Relaxed structures: KCuZrSe3

In KCuZrSe3, one Se atom in 18 (3-fold site) was replaced by As or Bi. All runs used one cell of 36 atoms, in which the atoms and the lattice relaxed.

KCuZrSe3 (Cmcm), relaxed in r2SCAN:
{"group": "Cmcm", "cell": {"a": 3.899, "b": 14.68, "c": 10.212}, "sites": [["Cu", "4c", 0, 0.4674, 0.75], ["K", "4c", 0, 0.2519, 0.25], ["Se", "4c", 0, 0.0673, 0.75], ["Se", "8f", 0, 0.3766, 0.5542], ["Zr", "4a", 0, 0, 0]]}

KCuZrSe3 (Cmcm), relaxed in PBEsol:
{"group": "Cmcm", "cell": {"a": 3.841, "b": 14.571, "c": 10.068}, "sites": [["Cu", "4c", 0, 0.4687, 0.75], ["K", "4c", 0, 0.2503, 0.25], ["Se", "4c", 0, 0.0695, 0.75], ["Se", "8f", 0, 0.3757, 0.5544], ["Zr", "4a", 0, 0, 0]]}

As substituting for Se (3-fold site) in KCuZrSe3 (Cmcm), 1 in 18, relaxed in r2SCAN:
36
Lattice="5.8123 7.3981 -0.0256 -5.8123 7.3981 -0.0256 0 -0.0342 10.2182" pbc="T T T"
Zr -0.002 0.008 0.019
Zr 1.939 7.406 -0.007
Se -3.872 9.221 0.542
Se -0.003 9.221 0.542
Se 3.875 9.227 0.541
Se -1.937 6.386 2.52
Se 1.935 6.392 2.518
Cu -3.865 7.863 2.527
Cu -0.01 7.863 2.527
Cu 3.875 7.864 2.519
Se 0.003 13.79 2.493
K 0.005 3.708 2.595
K -1.937 11.121 2.564
K 1.932 11.107 2.569
Se -3.887 9.189 4.518
Se 0.012 9.189 4.518
Se 3.875 9.199 4.517
Zr 2.007 7.317 5.144
Zr 5.742 7.317 5.144
Zr -1.937 7.42 5.055
As 3.875 5.516 5.611
Se -3.854 5.563 5.651
Se -0.02 5.563 5.651
K -1.937 3.651 7.615
K 1.931 3.66 7.612
Cu -3.867 6.907 7.635
Cu -0.007 6.907 7.635
Cu 3.875 6.886 7.557
Se -1.937 8.386 7.64
K 0.006 11.059 7.586
Se 0.003 0.981 7.682
Se 1.935 8.379 7.657
Se -3.873 5.56 9.628
Se -0.002 5.56 9.628
Se 3.875 5.576 9.598
Zr -1.937 7.373 10.173

As substituting for Se (3-fold site) in KCuZrSe3 (Cmcm), 1 in 18, relaxed in PBEsol:
36
Lattice="5.721 7.3528 -0.0371 -5.721 7.3528 -0.0371 0 -0.0505 10.0672" pbc="T T T"
Zr -0.002 0.01 0.012
Zr 1.909 7.363 -0.025
Se -3.811 9.177 0.525
Se -0.003 9.177 0.525
Se 3.814 9.182 0.524
Se 0.001 13.671 2.432
Se -1.907 6.312 2.471
Se 1.906 6.318 2.469
Cu -3.805 7.793 2.476
Cu -0.009 7.793 2.476
Cu 3.814 7.797 2.47
K -1.907 11.026 2.521
K 1.902 11.013 2.517
K 0.005 3.66 2.554
Se -3.831 9.135 4.443
Se 0.017 9.135 4.443
Se 3.814 9.149 4.44
Zr 1.967 7.271 5.046
Zr 5.661 7.271 5.046
Zr -1.907 7.36 4.977
As 3.814 5.46 5.513
Se -3.794 5.505 5.555
Se -0.02 5.505 5.555
Cu 3.814 6.852 7.443
K -1.907 3.637 7.495
K 1.902 3.649 7.487
Cu -3.808 6.867 7.511
Cu -0.006 6.867 7.511
Se 1.904 8.347 7.53
Se -1.907 8.351 7.516
K 0.005 11.002 7.45
Se 0.003 0.994 7.567
Se 3.814 5.513 9.44
Se -3.813 5.498 9.472
Se -0.001 5.498 9.472
Zr -1.907 7.311 10.018

Bi substituting for Se (3-fold site) in KCuZrSe3 (Cmcm), 1 in 18, relaxed in r2SCAN:
36
Lattice="5.83 7.4406 0.0245 -5.83 7.4406 0.0245 0 0.0329 10.2474" pbc="T T T"
Zr -0.007 0.03 0.029
Zr 1.951 7.47 0.053
Se -3.891 9.271 0.59
Se 0.005 9.271 0.59
Se 3.887 9.298 0.576
K -1.943 11.195 2.396
K 0.004 3.776 2.617
Se -1.943 6.463 2.573
Se 1.948 6.464 2.574
Cu -3.895 7.924 2.589
Cu 0.008 7.924 2.589
Cu 3.887 7.941 2.559
K 1.94 11.216 2.642
Se -0.004 13.904 2.599
Se -3.868 9.277 4.564
Se -0.019 9.277 4.564
Se 3.887 9.276 4.568
Zr -1.943 7.469 5.096
Zr 0.005 0.051 5.162
Zr 1.938 7.492 5.186
Bi 3.887 5.28 5.607
Se -3.883 5.639 5.734
Se -0.003 5.639 5.734
Cu 3.887 6.974 7.607
Se -0.01 1.021 7.692
K -1.943 3.733 7.665
Cu -3.873 7.003 7.707
Cu -0.013 7.003 7.707
Se -1.943 8.485 7.695
Se 1.954 8.461 7.716
K 1.867 3.664 7.912
K 0.076 11.104 7.937
Se -3.881 5.685 9.723
Se -0.006 5.685 9.723
Se 3.887 5.706 9.677
Zr -1.943 7.487 10.211

Bi substituting for Se (3-fold site) in KCuZrSe3 (Cmcm), 1 in 18, relaxed in PBEsol:
36
Lattice="5.734 7.3833 0.0209 -5.734 7.3833 0.0209 0 0.0282 10.0971" pbc="T T T"
Zr -0.01 0.033 0.009
Zr 1.921 7.416 0.03
Se -3.829 9.217 0.583
Se 0.006 9.217 0.583
Se 3.823 9.244 0.564
K -1.911 11.092 2.356
Se -1.911 6.381 2.53
Se 1.915 6.385 2.533
Cu 3.823 7.868 2.517
K 0.005 3.723 2.578
Cu -3.826 7.85 2.551
Cu 0.003 7.85 2.551
K 1.907 11.106 2.598
Se -0.004 13.768 2.554
Se -3.798 9.222 4.5
Se -0.025 9.222 4.5
Se 3.823 9.218 4.497
Zr -1.911 7.4 5.027
Zr 0.013 0.052 5.065
Zr 1.899 7.435 5.086
Bi 3.823 5.221 5.515
Se -3.828 5.567 5.651
Se 0.005 5.567 5.651
Cu 3.823 6.93 7.508
Se -0.013 1.038 7.572
K -1.911 3.726 7.559
Cu -3.813 6.959 7.59
Cu -0.01 6.959 7.59
Se -1.911 8.443 7.572
Se 1.924 8.421 7.593
K 1.835 3.647 7.809
K 0.076 11.03 7.83
Se 3.823 5.639 9.533
Se -3.817 5.626 9.579
Se -0.006 5.626 9.579
Zr -1.911 7.433 10.067
